Computed properties of Si2Te3S (C2)

Si2Te3S was derived from SiS2 (I-42d) by replacing 75% of the S by Te in an ordered pattern.

PBE: plane-wave DFT (GPAW), gave the structure
mBJ: DFT with a model potential (VASP), at the PBE geometry
SevenNet-l3i5: machine-learned potential, relaxed for itself

Computing times, on virtual CPUs of a shared server
Method | k-points | One run
PBE (GPAW) | 6×6×6 | 1.8 min on 2 CPUs
mBJ (VASP) | 6×6×6 | not given
SevenNet-l3i5 | n/a | under 1 s on 1 CPU
One run is the wall time to compute the 6-atom cell from scratch, at fixed geometry with those k-points, plus any analysis of its bands, orbitals and charges, which differs between methods.

Spin-orbit coupling is left out of the properties listed below, though the crystal holds Te. The formation energy's elemental references include the S8 molecule. In PBE, the valence edge lies off the points of symmetry and was only roughly located, which at times puts the hole mass 10% or more off.

Property | Method and value
Band gap (eV) | PBE gives 1.22, mBJ gives 1.65
Formation energy (eV/atom) | PBE gives −0.173, SevenNet-l3i5 gives −0.182
Volume per atom (Å³) | PBE gives 32.35, SevenNet-l3i5 gives 32.76
Bulk modulus (GPa) | PBE gives 15, SevenNet-l3i5 gives 15
Harmonic-mean electron mass (m_e) | PBE gives 0.719, mBJ gives 0.723
Harmonic-mean hole mass (m_e) | PBE gives 0.80, mBJ gives 0.97
Shear modulus (GPa) | PBE gives 11, SevenNet-l3i5 gives 10

In PBE the gap is indirect; the valence edge is mainly Te p; the conduction edge is mainly Te p and Si s. Local-orbital PBEsol in the program SIESTA disagrees on the volume per atom, giving 29.87 Å³.

At 0 K, PBE finds no imaginary vibration at the zone centre. Its PBE energy of mixing from SiS2 and SiTe2 in the I-42d structure is +20 meV/atom.

The crystal is monoclinic (C2). Its primitive cell in fractional coordinates:
a, b, c = 6.706, 6.49, 6.49 Å; α, β, γ = 120.21°, 123.98°, 85.52°
Si 0.7619 0.2536 0.5261
Si 0.9881 0.0142 0.9917
Te 0.1178 0.1298 0.4942
Te 0.375 0.9036 0.0286
Te 0.6322 0.6263 0.512
S 0.875 0.3225 0.9475

Si has 1 S at 2.18 and 3 Te at 2.53 to 2.55 Å.